Relaxed structures: BiSF

The crystal structure of BiSF was changed from Pnma to P3m1 or P63mc. The composition was held, and the atoms and the lattice relaxed within each structure's symmetry.

BiSF (Pnma), relaxed in r2SCAN+D3(BJ) (VASP):
{"group": "Pnma", "cell": {"a": 6.695, "b": 3.917, "c": 8.528}, "sites": [["Bi", "4c", 0.2434, 0.25, 0.9107], ["F", "4c", 0.1333, 0.25, 0.5467], ["S", "4c", 0.0314, 0.25, 0.1739]]}

BiSF (Pnma), relaxed in rev-vdW-DF2 (Quantum ESPRESSO):
{"group": "Pnma", "cell": {"a": 6.742, "b": 3.943, "c": 8.554}, "sites": [["Bi", "4c", 0.2444, 0.25, 0.9085], ["F", "4c", 0.134, 0.25, 0.5491], ["S", "4c", 0.0315, 0.25, 0.175]]}

BiSF (Pnma), relaxed in BEEF-vdW (VASP):
{"group": "Pnma", "cell": {"a": 6.854, "b": 3.992, "c": 9.012}, "sites": [["Bi", "4c", 0.2366, 0.25, 0.9209], ["F", "4c", 0.1347, 0.25, 0.5431], ["S", "4c", 0.0281, 0.25, 0.1692]]}

BiSF (Pnma), relaxed in LDA (SIESTA):
{"group": "Pnma", "cell": {"a": 6.671, "b": 3.903, "c": 8.109}, "sites": [["Bi", "4c", 0.2484, 0.75, 0.3961], ["F", "4c", 0.1351, 0.25, 0.5577], ["S", "4c", 0.0322, 0.25, 0.1787]]}

BiSF (P3m1), relaxed in r2SCAN+D3(BJ) (VASP):
{"group": "P3m1", "cell": {"a": 4.009, "c": 4.331}, "sites": [["Bi", "1b", "1/3", "2/3", 0.9772], ["F", "1a", 0, 0, 0.8125], ["S", "1c", "2/3", "1/3", 0.3191]]}

BiSF (P3m1), relaxed in rev-vdW-DF2 (Quantum ESPRESSO):
{"group": "P3m1", "cell": {"a": 4.024, "c": 4.434}, "sites": [["Bi", "1b", "1/3", "2/3", 0.9834], ["F", "1a", 0, 0, 0.8049], ["S", "1c", "2/3", "1/3", 0.3205]]}

BiSF (P63mc), relaxed in r2SCAN+D3(BJ) (VASP):
{"group": "P6_3mc", "cell": {"a": 4.039, "c": 9.047}, "sites": [["Bi", "2b", "1/3", "2/3", 0.0011], ["F", "2a", 0, 0, 0.0872], ["S", "2b", "1/3", "2/3", 0.341]]}

BiSF (P63mc), relaxed in rev-vdW-DF2 (Quantum ESPRESSO):
{"group": "P6_3mc", "cell": {"a": 4.067, "c": 9.106}, "sites": [["Bi", "2b", "1/3", "2/3", 0.0002], ["F", "2a", 0, 0, 0.0892], ["S", "2b", "1/3", "2/3", 0.3399]]}

BiSF (P63mc), relaxed in BEEF-vdW (VASP):
{"group": "P6_3mc", "cell": {"a": 4.074, "c": 9.608}, "sites": [["Bi", "2b", "1/3", "2/3", 0.9969], ["F", "2a", 0, 0, 0.0875], ["S", "2b", "1/3", "2/3", 0.3449]]}

BiSF (P63mc), relaxed in LDA (SIESTA):
{"group": "P6_3mc", "cell": {"a": 4.027, "c": 8.86}, "sites": [["Bi", "2b", "1/3", "2/3", 0.0009], ["F", "2a", 0, 0, 0.0911], ["S", "2b", "1/3", "2/3", 0.3373]]}
